Relaxed structures: Fe11AgGe4

A second Ag atom was put on Fe sites at different distances from the first, in Ag-doped Fe3Ge. All runs used one cell of 16 atoms, in which the atoms and the lattice relaxed.

Fe11AgGe4 (P-43m), spin-polarized, relaxed in r2SCAN:
{"group": "P-43m", "cell": {"a": 5.844}, "sites": [["Ag", "1a", 0, 0, 0], ["Fe", "1b", 0.5, 0.5, 0.5], ["Fe", "3c", 0, 0.5, 0.5], ["Fe", "3d", 0, 0, 0.5], ["Fe", "4e", 0.2604, 0.2604, 0.7396], ["Ge", "4e", 0.2575, 0.2575, 0.2575]]}

Fe11AgGe4 (P-43m), spin-polarized, relaxed in PBEsol:
{"group": "P-43m", "cell": {"a": 5.714}, "sites": [["Ag", "1a", 0, 0, 0], ["Fe", "1b", 0.5, 0.5, 0.5], ["Fe", "3c", 0, 0.5, 0.5], ["Fe", "3d", 0, 0, 0.5], ["Fe", "4e", 0.2598, 0.2598, 0.7402], ["Ge", "4e", 0.2581, 0.2581, 0.2581]]}

Fe5AgGe2 (R3m), close pair, spin-polarized, relaxed in r2SCAN:
{"group": "R3m", "cell": {"a": 8.42, "c": 10.227}, "sites": [["Ag", "3a", 0, 0, 0.0005], ["Ag", "3a", 0, 0, 0.2598], ["Fe", "3a", 0, 0, 0.7501], ["Fe", "9b", 0.0057, 0.5028, 0.2453], ["Fe", "9b", 0.17, 0.3401, 0.0847], ["Fe", "9b", 0.1757, 0.3514, 0.335], ["Ge", "3a", 0, 0, 0.5093], ["Ge", "9b", 0.0085, 0.5043, 0.4951]]}

Fe5AgGe2 (R3m), close pair, spin-polarized, relaxed in PBEsol:
{"group": "R3m", "cell": {"a": 8.199, "c": 10.041}, "sites": [["Ag", "3a", 0, 0, 0.0031], ["Ag", "3a", 0, 0, 0.2623], ["Fe", "3a", 0, 0, 0.7521], ["Fe", "9b", 0.0036, 0.5018, 0.2444], ["Fe", "9b", 0.1728, 0.3455, 0.0823], ["Fe", "9b", 0.175, 0.3499, 0.3352], ["Ge", "3a", 0, 0, 0.516], ["Ge", "9b", 0.0087, 0.5044, 0.4936]]}

Fe5AgGe2 (P-4m2), middle pair, spin-polarized, relaxed in r2SCAN:
{"group": "P-4m2", "cell": {"a": 3.971, "c": 6.663}, "sites": [["Ag", "1c", 0.5, 0.5, 0.5], ["Fe", "1a", 0, 0, 0], ["Fe", "1b", 0.5, 0.5, 0], ["Fe", "1d", 0, 0, 0.5], ["Fe", "2g", 0, 0.5, 0.2226], ["Ge", "2g", 0, 0.5, 0.7681]]}

Fe5AgGe2 (P-4m2), middle pair, spin-polarized, relaxed in PBEsol:
{"group": "P-4m2", "cell": {"a": 3.863, "c": 6.536}, "sites": [["Ag", "1c", 0.5, 0.5, 0.5], ["Fe", "1a", 0, 0, 0], ["Fe", "1b", 0.5, 0.5, 0], ["Fe", "1d", 0, 0, 0.5], ["Fe", "2g", 0, 0.5, 0.2266], ["Ge", "2g", 0, 0.5, 0.7716]]}

Fe5AgGe2 (Pn-3m), far pair, spin-polarized, relaxed in r2SCAN:
{"group": "Pn-3m", "origin": 2, "cell": {"a": 5.928}, "sites": [["Ag", "2a", 0.25, 0.25, 0.25], ["Fe", "4b", 0, 0, 0], ["Fe", "6d", 0.25, 0.25, 0.75], ["Ge", "4c", 0, 0, 0.5]]}

Fe5AgGe2 (Pn-3m), far pair, spin-polarized, relaxed in PBEsol:
{"group": "Pn-3m", "origin": 2, "cell": {"a": 5.819}, "sites": [["Ag", "2a", 0.25, 0.25, 0.25], ["Fe", "4b", 0, 0, 0], ["Fe", "6d", 0.25, 0.25, 0.75], ["Ge", "4c", 0, 0, 0.5]]}
